Relaxed structures: HfOsSi

A uniaxial stress strained HfOsSi along [11-20]. Positive strain is tensile. Indices refer to the conventional cell of the ordered crystal (P-62m). The atoms and the rest of the lattice relaxed, so that the only stress is the imposed one.

HfOsSi (P-62m), unstable to distortion according to a learned potential, relaxed in r2SCAN:
{"group": "P-62m", "cell": {"a": 6.602, "c": 3.717}, "sites": [["Hf", "3g", 0, 0.4163, 0.5], ["Os", "3f", 0, 0.7535, 0], ["Si", "1b", 0, 0, 0.5], ["Si", "2c", "1/3", "2/3", 0]]}

HfOsSi (P-62m), unstable to distortion according to a learned potential, relaxed in PBEsol:
{"group": "P-62m", "cell": {"a": 6.577, "c": 3.701}, "sites": [["Hf", "3g", 0, 0.4161, 0.5], ["Os", "3f", 0, 0.7536, 0], ["Si", "1b", 0, 0, 0.5], ["Si", "2c", "1/3", "2/3", 0]]}

HfOsSi (P-62m), -2.4% uniaxial strain along [11-20], relaxed in r2SCAN:
{"group": "Amm2", "cell": {"a": 3.761, "b": 11.474, "c": 6.443}, "sites": [["Hf", "2b", 0.5, 0, 0.4208], ["Hf", "4e", 0.5, 0.2098, 0.7927], ["Os", "2a", 0, 0, 0.7516], ["Os", "4d", 0, 0.1231, 0.1221], ["Si", "2b", 0.5, 0, 0.9979], ["Si", "4d", 0, 0.1665, 0.5001]]}

HfOsSi (P-62m), -2.4% uniaxial strain along [11-20], relaxed in PBEsol:
{"group": "Amm2", "cell": {"a": 3.744, "b": 11.432, "c": 6.419}, "sites": [["Hf", "2b", 0.5, 0, 0.4203], ["Hf", "4e", 0.5, 0.2096, 0.7928], ["Os", "2a", 0, 0, 0.7518], ["Os", "4d", 0, 0.123, 0.1219], ["Si", "2b", 0.5, 0, 0.998], ["Si", "4d", 0, 0.1665, 0.5002]]}

HfOsSi (P-62m), -1.2% uniaxial strain along [11-20], relaxed in r2SCAN:
{"group": "Amm2", "cell": {"a": 3.738, "b": 11.455, "c": 6.522}, "sites": [["Hf", "2b", 0.5, 0, 0.4185], ["Hf", "4e", 0.5, 0.2089, 0.7923], ["Os", "2a", 0, 0, 0.7525], ["Os", "4d", 0, 0.1232, 0.1227], ["Si", "2b", 0.5, 0, 0.999], ["Si", "4d", 0, 0.1666, 0.5]]}

HfOsSi (P-62m), -1.2% uniaxial strain along [11-20], relaxed in PBEsol:
{"group": "Amm2", "cell": {"a": 3.722, "b": 11.412, "c": 6.498}, "sites": [["Hf", "2b", 0.5, 0, 0.4181], ["Hf", "4e", 0.5, 0.2088, 0.7924], ["Os", "2a", 0, 0, 0.7527], ["Os", "4d", 0, 0.1231, 0.1226], ["Si", "2b", 0.5, 0, 0.999], ["Si", "4d", 0, 0.1666, 0.5001]]}

HfOsSi (P-62m), +1.2% uniaxial strain along [11-20], relaxed in r2SCAN:
{"group": "Amm2", "cell": {"a": 3.699, "b": 11.413, "c": 6.681}, "sites": [["Hf", "2b", 0.5, 0, 0.5859], ["Hf", "4e", 0.5, 0.2074, 0.2085], ["Os", "2a", 0, 0, 0.2456], ["Os", "4d", 0, 0.1234, 0.8763], ["Si", "2b", 0.5, 0, 0.9992], ["Si", "4d", 0, 0.1668, 0.4999]]}

HfOsSi (P-62m), +1.2% uniaxial strain along [11-20], relaxed in PBEsol:
{"group": "Amm2", "cell": {"a": 3.682, "b": 11.369, "c": 6.655}, "sites": [["Hf", "2b", 0.5, 0, 0.586], ["Hf", "4e", 0.5, 0.2073, 0.2084], ["Os", "2a", 0, 0, 0.2455], ["Os", "4d", 0, 0.1233, 0.8763], ["Si", "2b", 0.5, 0, 0.9992], ["Si", "4d", 0, 0.1667, 0.4999]]}

HfOsSi (P-62m), +2.4% uniaxial strain along [11-20], relaxed in r2SCAN:
{"group": "Amm2", "cell": {"a": 3.681, "b": 11.391, "c": 6.76}, "sites": [["Hf", "2b", 0.5, 0, 0.5881], ["Hf", "4e", 0.5, 0.2068, 0.2088], ["Os", "2a", 0, 0, 0.2447], ["Os", "4d", 0, 0.1235, 0.8759], ["Si", "2b", 0.5, 0, 0.9985], ["Si", "4d", 0, 0.1668, 0.4997]]}

HfOsSi (P-62m), +2.4% uniaxial strain along [11-20], relaxed in PBEsol:
{"group": "Amm2", "cell": {"a": 3.664, "b": 11.348, "c": 6.734}, "sites": [["Hf", "2b", 0.5, 0, 0.5881], ["Hf", "4e", 0.5, 0.2067, 0.2087], ["Os", "2a", 0, 0, 0.2446], ["Os", "4d", 0, 0.1235, 0.8759], ["Si", "2b", 0.5, 0, 0.9985], ["Si", "4d", 0, 0.1668, 0.4998]]}

HfOsSi (P-62m), +2.4% uniaxial strain along [11-20], other dimensions held, relaxed in r2SCAN:
{"group": "Amm2", "cell": {"a": 3.717, "b": 11.434, "c": 6.76}, "sites": [["Hf", "2b", 0.5, 0, 0.587], ["Hf", "4e", 0.5, 0.2072, 0.2091], ["Os", "2a", 0, 0, 0.2447], ["Os", "4d", 0, 0.1234, 0.8761], ["Si", "2b", 0.5, 0, 0.9987], ["Si", "4d", 0, 0.1668, 0.4997]]}

HfOsSi (P-62m), +2.4% uniaxial strain along [11-20], other dimensions held, relaxed in PBEsol:
{"group": "Amm2", "cell": {"a": 3.701, "b": 11.391, "c": 6.734}, "sites": [["Hf", "2b", 0.5, 0, 0.587], ["Hf", "4e", 0.5, 0.2072, 0.209], ["Os", "2a", 0, 0, 0.2445], ["Os", "4d", 0, 0.1233, 0.8761], ["Si", "2b", 0.5, 0, 0.9987], ["Si", "4d", 0, 0.1668, 0.4998]]}
